Relaxed structures: FeCoNi4

The amount of Ru in FeCoNi4 was varied, by putting it in place of one Fe atom in cells of 54 and 24 atoms. In each cell the atoms and the lattice relaxed.

FeCoNi4 (P3m1), spin-polarized, relaxed in PBEsol:
{"group": "P3m1", "cell": {"a": 2.453, "c": 12.1}, "sites": [["Co", "1c", "2/3", "1/3", 0.8364], ["Fe", "1b", "1/3", "2/3", 0.6655], ["Ni", "1a", 0, 0, 0.0005], ["Ni", "1a", 0, 0, 0.499], ["Ni", "1b", "1/3", "2/3", 0.1667], ["Ni", "1c", "2/3", "1/3", 0.3319]]}

FeCoNi4 (P3m1), spin-polarized, relaxed in HSE06:
{"group": "P3m1", "cell": {"a": 2.506, "c": 12.553}, "sites": [["Co", "1c", "2/3", "1/3", 0.8366], ["Fe", "1b", "1/3", "2/3", 0.6614], ["Ni", "1a", 0, 0, 0.0026], ["Ni", "1a", 0, 0, 0.4971], ["Ni", "1b", "1/3", "2/3", 0.1682], ["Ni", "1c", "2/3", "1/3", 0.3341]]}

Ru substituting for Fe in FeCoNi4 (P3m1), 11.1% Ru, spin-polarized, relaxed in r2SCAN:
{"group": "R3m", "cell": {"a": 7.424, "c": 36.802}, "sites": [["Co", "9b", 0.1088, 0.5544, 0.4978], ["Co", "9b", 0.1107, 0.2214, 0.4982], ["Co", "9b", 0.111, 0.2219, 0.1646], ["Fe", "3a", 0, 0, 0.2229], ["Fe", "3a", 0, 0, 0.5567], ["Fe", "18c", 0.0035, 0.3335, 0.2231], ["Ni", "3a", 0, 0, 0.0551], ["Ni", "3a", 0, 0, 0.3886], ["Ni", "3a", 0, 0, 0.7223], ["Ni", "9b", 0.1108, 0.5554, 0.6676], ["Ni", "9b", 0.1109, 0.2218, 0.6678], ["Ni", "9b", 0.111, 0.2221, 0.3342], ["Ni", "9b", 0.221, 0.442, 0.6129], ["Ni", "9b", 0.2214, 0.1107, 0.2789], ["Ni", "9b", 0.2216, 0.1108, 0.1099], ["Ni", "9b", 0.222, 0.111, 0.4434], ["Ni", "9b", 0.2221, 0.4442, 0.4436], ["Ni", "9b", 0.2222, 0.1111, 0.6125], ["Ni", "18c", 0.0002, 0.3334, 0.3886], ["Ru", "3a", 0, 0, 0.8897]]}

Ru substituting for Fe in FeCoNi4 (P3m1), 11.1% Ru, spin-polarized, relaxed in PBEsol:
{"group": "R3m", "cell": {"a": 7.37, "c": 36.326}, "sites": [["Co", "9b", 0.221, 0.442, 0.8347], ["Co", "9b", 0.2218, 0.1109, 0.5009], ["Co", "9b", 0.222, 0.111, 0.8344], ["Fe", "3a", 0, 0, 0.444], ["Fe", "3a", 0, 0, 0.7775], ["Fe", "18c", 0.0023, 0.3334, 0.4442], ["Ni", "3a", 0, 0, 0.2776], ["Ni", "3a", 0, 0, 0.6111], ["Ni", "3a", 0, 0, 0.9446], ["Ni", "9b", 0.1086, 0.5543, 0.7212], ["Ni", "9b", 0.1108, 0.2216, 0.8893], ["Ni", "9b", 0.1109, 0.2218, 0.7219], ["Ni", "9b", 0.1109, 0.5555, 0.8891], ["Ni", "9b", 0.111, 0.5555, 0.0551], ["Ni", "9b", 0.1111, 0.5556, 0.2224], ["Ni", "9b", 0.2217, 0.1108, 0.3327], ["Ni", "9b", 0.2221, 0.4442, 0.6661], ["Ni", "9b", 0.2221, 0.1111, 0.6662], ["Ni", "18c", 0.0001, 0.3334, 0.2778], ["Ru", "3a", 0, 0, 0.1113]]}

Ru substituting for Fe in FeCoNi4 (P3m1), 25% Ru, spin-polarized, relaxed in r2SCAN:
{"group": "P3m1", "cell": {"a": 4.967, "c": 12.276}, "sites": [["Co", "1c", "2/3", "1/3", 0.8391], ["Co", "3d", 0.1674, 0.3348, 0.8409], ["Fe", "3d", 0.5001, 0.0002, 0.664], ["Ni", "1a", 0, 0, 0.1672], ["Ni", "1b", "1/3", "2/3", 0.0042], ["Ni", "1b", "1/3", "2/3", 0.4959], ["Ni", "1c", "2/3", "1/3", 0.3295], ["Ni", "3d", 0.1669, 0.3338, 0.3303], ["Ni", "3d", 0.3335, 0.1667, 0.0031], ["Ni", "3d", 0.3356, 0.1678, 0.494], ["Ni", "3d", 0.5001, 0.0001, 0.1675], ["Ru", "1a", 0, 0, 0.6645]]}

Ru substituting for Fe in FeCoNi4 (P3m1), 25% Ru, spin-polarized, relaxed in PBEsol:
{"group": "P3m1", "cell": {"a": 4.925, "c": 12.108}, "sites": [["Co", "1c", "2/3", "1/3", 0.8359], ["Co", "3d", 0.1681, 0.3361, 0.8371], ["Fe", "3d", 0.0003, 0.5001, 0.6662], ["Ni", "1a", 0, 0, 0.1667], ["Ni", "1b", "1/3", "2/3", 0.0017], ["Ni", "1b", "1/3", "2/3", 0.4985], ["Ni", "1c", "2/3", "1/3", 0.331], ["Ni", "3d", 0.1667, 0.3335, 0.3314], ["Ni", "3d", 0.3335, 0.1668, 0.0008], ["Ni", "3d", 0.3358, 0.1679, 0.4972], ["Ni", "3d", 0.5001, 0.0002, 0.1666], ["Ru", "1a", 0, 0, 0.6682]]}
